Relaxed structures: CaCo6Sb4

In CaCo6Sb4, one Sb atom in 12 (9-fold site) was replaced by Ge or Pb. All runs used one cell of 33 atoms, in which the atoms and the lattice relaxed.

CaCo6Sb4 (P-6m2), spin-polarized, relaxed in PBEsol:
{"group": "P-6m2", "cell": {"a": 7.144, "c": 3.861}, "sites": [["Ca", "1a", 0, 0, 0], ["Co", "3j", 0.5385, 0.0769, 0], ["Co", "3k", 0.2076, 0.4153, 0.5], ["Sb", "1c", "1/3", "2/3", 0], ["Sb", "3k", 0.3744, 0.1872, 0.5]]}

Ge substituting for Sb (9-fold site) in CaCo6Sb4 (P-6m2), 1 in 12, spin-polarized, relaxed in PBEsol:
{"group": "R32", "cell": {"a": 12.327, "c": 11.485}, "sites": [["Ca", "9d", 0, 0.6649, 0], ["Co", "9d", 0, 0.1991, 0], ["Co", "9e", 0, 0.8749, 0.5], ["Co", "18f", 0, 0.2045, 0.3328], ["Co", "18f", 0.0003, 0.8774, 0.8432], ["Ge", "3a", 0, 0, 0], ["Sb", "6c", 0, 0, 0.3295], ["Sb", "9e", 0, 0.4798, 0.5], ["Sb", "18f", 0.0008, 0.4797, 0.8322]]}

Pb substituting for Sb (9-fold site) in CaCo6Sb4 (P-6m2), 1 in 12, spin-polarized, relaxed in PBEsol:
{"group": "R32", "cell": {"a": 12.401, "c": 11.643}, "sites": [["Ca", "9e", 0, 0.6673, 0.5], ["Co", "9d", 0, 0.874, 0], ["Co", "9e", 0, 0.2119, 0.5], ["Co", "18f", 0, 0.8728, 0.3271], ["Co", "18f", 0.0012, 0.2059, 0.8336], ["Pb", "3b", 0, 0, 0.5], ["Sb", "6c", 0, 0, 0.1645], ["Sb", "9d", 0, 0.4793, 0], ["Sb", "18f", 0, 0.4795, 0.6665]]}
